Relaxed structures: Sc6SiAs2Se3

One point defect at a time was put into Sc6SiAs2Se3: As vacancy; Se vacancy (site 1 of 2); Se vacancy (site 2 of 2). The perfect cell has 36 atoms. Its lattice was held, and the atoms relaxed.

Sc6SiAs2Se3 (C2/m), relaxed in r2SCAN:
{"group": "C2/m", "cell": {"a": 16.922, "b": 3.859, "c": 7.774, "beta": 103.72}, "sites": [["As", "4i", 0.1668, 0.5, 0.3337], ["Sc", "4i", 0.0017, 0.5, 0.2383], ["Sc", "4i", 0.1611, 0, 0.0878], ["Sc", "4i", 0.1696, 0, 0.5756], ["Se", "2c", 0, 0, 0.5], ["Se", "4i", 0.168, 0.5, 0.8325], ["Si", "2a", 0, 0, 0]]}

Sc6SiAs2Se3 (C2/m), relaxed in PBEsol:
{"group": "C2/m", "cell": {"a": 16.707, "b": 3.812, "c": 7.675, "beta": 103.64}, "sites": [["As", "4i", 0.1665, 0.5, 0.3333], ["Sc", "4i", 0.0013, 0.5, 0.2405], ["Sc", "4i", 0.1621, 0, 0.087], ["Sc", "4i", 0.1693, 0, 0.5768], ["Se", "2c", 0, 0, 0.5], ["Se", "4i", 0.1679, 0.5, 0.8327], ["Si", "2a", 0, 0, 0]]}

A neutral As vacancy in Sc6SiAs2Se3 (C2/m), 36-atom cell, relaxed in r2SCAN:
35
Lattice="-1.8447 3.8585 7.5523 -6.6164 1.9293 -7.5539 -8.4611 -5.7878 -0.0016" pbc="T T T"
Se -9.767 0.002 -6.291
As -12.859 -1.942 -5.023
Sc -10.251 -1.878 -4.416
Se -7.557 -1.945 -3.771
Se -7.531 1.932 -3.776
Sc -13.261 -0.009 -3.216
Sc -4.881 1.931 -3.221
As -10.667 -0.027 -2.523
Sc -8.004 -3.861 -1.791
Sc -8.05 -0.007 -1.8
Sc -8.059 3.87 -1.793
Se -13.752 -1.943 -1.275
Se -5.291 0.016 -1.273
Sc -11.027 1.926 -0.676
Sc -11.035 -1.88 -0.61
Sc -2.582 -0.044 -0.604
Si -8.473 -5.777 -0.012
Si -8.467 -1.938 -0.015
Si -8.459 1.929 -0.002
Sc -5.896 -1.926 0.665
Sc -14.361 -0.004 0.668
Sc -5.899 1.929 0.665
Se -11.61 -0.004 1.278
Se -3.155 1.933 1.251
Sc -8.867 -3.853 1.79
Sc -8.869 0.002 1.796
Sc -8.865 3.853 1.801
As -6.255 0 2.521
As -6.243 3.869 2.533
Sc -12.099 -1.985 3.147
Sc -3.65 0.003 3.216
Se -9.399 -1.916 3.781
Sc -6.655 1.936 4.344
As -4.054 1.956 5.035
Se -7.163 -0.003 6.284

A neutral As vacancy in Sc6SiAs2Se3 (C2/m), 36-atom cell, relaxed in PBEsol:
35
Lattice="-1.8161 3.8124 7.4575 -6.5375 1.9062 -7.4649 -8.3536 -5.7186 -0.0074" pbc="T T T"
Se -9.644 0.004 -6.223
As -12.702 -1.918 -4.975
Sc -10.116 -1.858 -4.377
Se -7.462 -1.92 -3.73
Se -7.436 1.909 -3.733
Sc -13.101 -0.011 -3.177
Sc -4.824 1.908 -3.175
As -10.53 -0.026 -2.498
Sc -7.903 -3.815 -1.79
Sc -7.937 -0.008 -1.8
Sc -7.946 3.825 -1.793
Se -13.583 -1.918 -1.266
Se -5.229 0.014 -1.258
Sc -10.91 1.902 -0.668
Sc -10.91 -1.865 -0.611
Sc -2.565 -0.037 -0.596
Si -8.364 -5.709 -0.014
Si -8.357 -1.914 -0.017
Si -8.353 1.907 -0.008
Sc -5.799 -1.901 0.646
Sc -14.156 -0.006 0.644
Sc -5.804 1.904 0.645
Se -11.459 -0.007 1.246
Se -3.112 1.91 1.237
Sc -8.766 -3.806 1.78
Sc -8.767 0.004 1.787
Sc -8.763 3.805 1.791
As -6.176 0 2.483
As -6.166 3.822 2.494
Sc -11.937 -1.958 3.095
Sc -3.594 0.004 3.164
Se -9.274 -1.894 3.727
Sc -6.575 1.914 4.296
As -3.996 1.931 4.974
Se -7.075 -0.004 6.201

A neutral Se vacancy (site 1 of 2) in Sc6SiAs2Se3 (C2/m), 36-atom cell, relaxed in r2SCAN:
{"group": "P-1", "cell": {"a": 8.679, "b": 10.225, "c": 10.251, "alpha": 64.68, "beta": 85.66, "gamma": 65.08}, "sites": [["As", "2i", 0.1099, 0.055, 0.1134], ["As", "2i", 0.2223, 0.6119, 0.2226], ["As", "2i", 0.4424, 0.7229, 0.4449], ["Sc", "2i", 0.0069, 0.2556, 0.2426], ["Sc", "2i", 0.1035, 0.3085, 0.8684], ["Sc", "2i", 0.1191, 0.8023, 0.3548], ["Sc", "2i", 0.2136, 0.8625, 0.9765], ["Sc", "2i", 0.2297, 0.3571, 0.4659], ["Sc", "2i", 0.3244, 0.415, 0.0888], ["Sc", "2i", 0.345, 0.9173, 0.5805], ["Sc", "2i", 0.4337, 0.9772, 0.2021], ["Sc", "2i", 0.4509, 0.4729, 0.6886], ["Se", "2i", 0.1125, 0.556, 0.6093], ["Se", "2i", 0.2201, 0.1118, 0.7232], ["Se", "2i", 0.3324, 0.6677, 0.8322], ["Se", "2i", 0.4465, 0.2207, 0.9427], ["Si", "1c", 0, 0.5, 0], ["Si", "2i", 0.3323, 0.166, 0.3346]]}

A neutral Se vacancy (site 1 of 2) in Sc6SiAs2Se3 (C2/m), 36-atom cell, relaxed in PBEsol:
{"group": "P-1", "cell": {"a": 8.57, "b": 10.104, "c": 10.124, "alpha": 64.67, "beta": 85.58, "gamma": 65.05}, "sites": [["As", "2i", 0.1101, 0.0553, 0.1135], ["As", "2i", 0.2222, 0.6117, 0.2226], ["As", "2i", 0.4425, 0.7233, 0.4448], ["Sc", "2i", 0.0056, 0.255, 0.244], ["Sc", "2i", 0.1052, 0.3077, 0.8671], ["Sc", "2i", 0.1183, 0.8021, 0.3553], ["Sc", "2i", 0.2146, 0.8626, 0.9756], ["Sc", "2i", 0.2279, 0.3579, 0.4674], ["Sc", "2i", 0.3264, 0.4154, 0.0875], ["Sc", "2i", 0.3426, 0.9173, 0.5812], ["Sc", "2i", 0.4356, 0.9763, 0.2005], ["Sc", "2i", 0.4494, 0.4731, 0.6892], ["Se", "2i", 0.1122, 0.5559, 0.6095], ["Se", "2i", 0.2204, 0.1119, 0.7231], ["Se", "2i", 0.3325, 0.6676, 0.8325], ["Se", "2i", 0.4464, 0.2208, 0.9428], ["Si", "1c", 0, 0.5, 0], ["Si", "2i", 0.3331, 0.1659, 0.3345]]}

A neutral Se vacancy (site 2 of 2) in Sc6SiAs2Se3 (C2/m), 36-atom cell, relaxed in r2SCAN:
35
Lattice="-1.8447 3.8585 7.5523 -6.6164 1.9293 -7.5539 -8.4611 -5.7878 -0.0016" pbc="T T T"
Se -9.77 -0.014 -6.293
As -12.855 -1.936 -5.041
Sc -10.253 -1.898 -4.342
Se -7.534 1.93 -3.777
Sc -13.277 0.001 -3.2
Sc -4.794 1.926 -3.213
As -10.66 -3.853 -2.535
As -10.673 -0.006 -2.516
Sc -8.045 -3.858 -1.807
Sc -8.061 0.003 -1.795
Sc -8.045 3.854 -1.801
Se -13.763 -1.923 -1.259
Se -5.314 0.002 -1.267
Sc -11.04 -1.958 -0.68
Sc -2.562 0.002 -0.65
Sc -11.045 1.956 -0.687
Si -8.475 -1.922 0.006
Si -16.907 0.001 0.003
Si -8.48 1.919 0.006
Sc -14.363 0 0.649
Sc -5.895 -1.937 0.657
Sc -5.9 1.939 0.661
Se -3.151 1.944 1.263
Sc -8.876 -3.848 1.802
Sc -8.865 0 1.821
Sc -8.873 3.848 1.801
As -6.269 -0.001 2.514
As -6.234 3.868 2.512
Sc -12.099 -1.96 3.222
Sc -3.657 -0.001 3.185
Se -9.39 -1.923 3.768
Se -9.388 1.924 3.771
Sc -6.66 1.932 4.347
As -4.051 1.928 5.032
Se -7.146 -0.009 6.298

A neutral Se vacancy (site 2 of 2) in Sc6SiAs2Se3 (C2/m), 36-atom cell, relaxed in PBEsol:
35
Lattice="-1.8161 3.8124 7.4575 -6.5375 1.9062 -7.4649 -8.3536 -5.7186 -0.0074" pbc="T T T"
Se -9.647 -0.013 -6.224
As -12.7 -1.912 -4.989
Sc -10.122 -1.876 -4.304
Se -7.443 1.907 -3.736
Sc -13.119 0.001 -3.158
Sc -4.744 1.903 -3.168
As -10.525 -3.804 -2.504
As -10.534 -0.007 -2.492
Sc -7.931 -3.813 -1.81
Sc -7.946 0.002 -1.797
Sc -7.931 3.81 -1.802
Se -13.592 -1.901 -1.252
Se -5.248 0.002 -1.253
Sc -10.915 -1.932 -0.67
Sc -10.921 1.929 -0.68
Sc -2.55 0.002 -0.637
Si -8.365 -1.899 -0.001
Si -16.69 0.002 -0.008
Si -8.371 1.896 -0.001
Sc -5.796 -1.916 0.639
Sc -14.163 0.001 0.626
Sc -5.803 1.916 0.643
Se -3.109 1.92 1.245
Sc -8.774 -3.8 1.792
Sc -8.764 -0.001 1.804
Sc -8.771 3.801 1.788
As -6.195 -0.002 2.475
As -6.157 3.822 2.475
Sc -3.603 -0.001 3.131
Sc -11.938 -1.936 3.169
Se -9.268 -1.901 3.716
Se -9.265 1.902 3.717
Sc -6.582 1.908 4.298
As -3.994 1.904 4.97
Se -7.053 -0.008 6.215
